VNb2O7 (Cm)

The starting structure is that of TiNb2O7 (Cm), with Ti replaced by V.

Method
VASP relaxed the atoms and the lattice in PBE+U, with PBE PAW potentials (O, V_pv, Nb_pv), a 520 eV cutoff, Gaussian smearing of 0.05 eV, U = 3.25 eV on V d and 6×6×6 k-points along the computed cell's own vectors. r2SCAN was run once at that geometry, with no U, from the same starting spins. The spins are collinear and spin–orbit coupling is left out, so no moment has an orbital part. An atom's moment is the part within a sphere round it, so the atoms' moments needn't add up to the cell's. In a test, such moments on V to Ni lay typically 0.2 to 0.4 μB from measured ordered moments. In a test, a search of spin orders like the one below ended with antiparallel spins for three in four known antiferromagnets, and with parallel ones for seven in eight ferromagnets.

Computing times, on virtual CPUs of a shared Intel Xeon server
Method | k-points | Work | Runs | Total CPU time
PBE+U (VASP) | 6×6×6 | 1 cell of 30 atoms, relaxed | 5 | 23 h
r2SCAN (VASP) | 6×6×6 | 1 cell of 30 atoms, fixed geometry | 1 | 10 h
A total includes any relaxation, mostly from another method's geometry, and further runs for band edges, spin states, other properties or references, whose cells and meshes can differ.

The PBE+U formation energy is against the pure elements, each relaxed by the same method but with no U on V. It includes the fitted corrections of Wang et al. (2021) that the Materials Project uses: −0.687 eV for each O and −1.700 eV for each V. In a test on known compounds, such values lay typically 0.05 eV per atom from measured enthalpies, and over 0.18 in one case of ten. It doesn't show whether the crystal is stable against other compounds.

Results
Property | Method and value
Net spin moment of the 30-atom cell | PBE+U gives 3.00 μB, r2SCAN gives 3.00 μB
Formation energy | PBE+U gives −2.861 eV/atom
Volume | PBE+U gives 13.87 Å³ per atom

In PBE+U the state given has parallel spins, and a gap at the computed k-points. Its spins started with sizes of 3 μB on V and 0.6 μB on Nb. The crystal was first relaxed from a start with parallel spins, and two other patterns of signs were then tried at that geometry. The first state is the one given. The nearest other had antiparallel spins that don't cancel, with a net moment of 1.00 μB for this cell, and lay within 1 meV per atom of V of it, above or below. So small a difference leaves the true order open. The relaxation kept the symmetry of the atoms and their starting spins. Any distortions of under 0.02 Å were then averaged out.

Structure
The crystal is monoclinic (Cm). Its 30-atom cell in JSON:
{"lattice_angstrom": [[0.0, -3.8531, 0.0], [-10.4017, 1.9266, 0.0122], [-4.2157, 1.9266, -10.3781]], "species": ["O", "O", "O", "O", "O", "O", "O", "O", "O", "O", "O", "O", "O", "O", "O", "O", "O", "O", "O", "O", "O", "V", "V", "V", "Nb", "Nb", "Nb", "Nb", "Nb", "Nb"], "fractional": [[0.3686, 0.1676, 0.5696], [0.6302, 0.8302, 0.4303], [0.0527, 0.9075, 0.1979], [0.9477, 0.0955, 0.7999], [0.4016, 0.4259, 0.3773], [0.5978, 0.572, 0.6235], [0.1274, 0.4372, 0.8176], [0.8736, 0.5593, 0.188], [0.1025, 0.1922, 0.0128], [0.8992, 0.8138, 0.9845], [0.1719, 0.7463, 0.5976], [0.8269, 0.2508, 0.403], [0.2886, 0.5815, 0.9958], [0.7062, 0.4067, 0.0057], [0.2099, 0.0408, 0.3789], [0.7885, 0.9563, 0.6206], [0.2497, 0.3034, 0.196], [0.7474, 0.6949, 0.7999], [0.0239, 0.6308, 0.417], [0.9759, 0.3677, 0.5842], [0.4977, 0.9957, 0.9997], [0.2969, 0.2337, 0.3602], [0.7001, 0.7669, 0.6334], [0.1902, 0.3734, 0.007], [0.0796, 0.5166, 0.6425], [0.9226, 0.4787, 0.3665], [0.12, 0.8668, 0.3732], [0.8783, 0.1322, 0.6245], [0.0086, 0.0182, 0.999], [0.8158, 0.6375, 0.994]]}

Spin moments in μB, in the same order of atoms:
PBE+U: 0.00 0.00 0.00 0.00 0.00 0.00 −0.01 0.00 −0.03 0.00 0.00 −0.01 −0.01 −0.08 −0.02 −0.01 −0.11 −0.07 0.00 0.00 −0.01 1.09 1.02 0.98 0.02 0.01 0.04 0.04 0.04 0.01
r2SCAN: 0.00 −0.01 0.00 0.00 0.00 0.00 −0.01 0.00 −0.04 −0.01 0.00 −0.01 −0.01 −0.12 −0.02 −0.01 −0.16 −0.08 0.00 0.00 −0.01 1.05 0.98 1.06 0.05 0.02 0.07 0.06 0.06 0.03